Relaxed structures: CoNi

Films of CoNi with (11-20) faces were cut to different thicknesses. Each has the bulk's composition, and bare surfaces. Indices refer to the conventional cell of the ordered crystal (R-3m). On the cubic axes of the simpler crystal in which Co and Ni aren't told apart, (11-20) is of the type {110}. The in-plane lattice was held at the bulk's, and all atoms relaxed.

CoNi (R-3m), spin-polarized, relaxed in PBEsol (GPAW):
{"group": "R-3m", "cell": {"a": 2.449, "c": 12.082}, "sites": [["Co", "3b", 0, 0, 0.5], ["Ni", "3a", 0, 0, 0]]}

The (11-20) surface of CoNi (R-3m), 3.7 Å film, spin-polarized, relaxed in PBEsol (GPAW):
6
Lattice="4.2683 -0.0007 0 -1.4043 4.0022 0 0 0 15.4413" pbc="T T F"
Co 2.134 0 6.593
Ni -0.702 2.001 6.572
Ni 0 0 7.721
Co 1.432 2.001 7.721
Co 2.134 0 8.848
Ni -0.702 2.001 8.869

The (11-20) surface of CoNi (R-3m), 4.9 Å film, spin-polarized, relaxed in PBEsol (GPAW):
8
Lattice="4.2683 -0.0007 0 -1.4043 4.0022 0 0 0 16.662" pbc="T T F"
Co 2.134 0 6.627
Ni -0.702 2.001 6.579
Ni 0 0 7.652
Co 1.432 2.001 7.667
Co 2.134 0 8.995
Ni -0.702 2.001 9.01
Co 1.432 2.001 10.035
Ni 0 0 10.083

The (11-20) surface of CoNi (R-3m), 6.1 Å film, spin-polarized, relaxed in PBEsol (GPAW):
10
Lattice="4.2683 -0.0007 0 -1.4043 4.0022 0 0 0 17.8826" pbc="T T F"
Co 2.134 0 6.609
Ni -0.702 2.001 6.581
Ni 0 0 7.66
Co 1.432 2.001 7.679
Co 2.134 0 8.941
Ni -0.702 2.001 8.941
Ni 0 0 10.223
Co 1.432 2.001 10.203
Co 2.134 0 11.273
Ni -0.702 2.001 11.301

The (11-20) surface of CoNi (R-3m), 7.3 Å film, spin-polarized, relaxed in PBEsol (GPAW):
12
Lattice="4.2683 -0.0007 0 -1.4043 4.0022 0 0 0 19.1033" pbc="T T F"
Co 2.134 0 6.622
Ni -0.702 2.001 6.57
Ni 0 0 7.681
Co 1.432 2.001 7.662
Ni -0.702 2.001 8.937
Co 2.134 0 8.964
Co 1.432 2.001 10.14
Ni 0 0 10.166
Co 2.134 0 11.441
Ni -0.702 2.001 11.422
Ni 0 0 12.534
Co 1.432 2.001 12.481
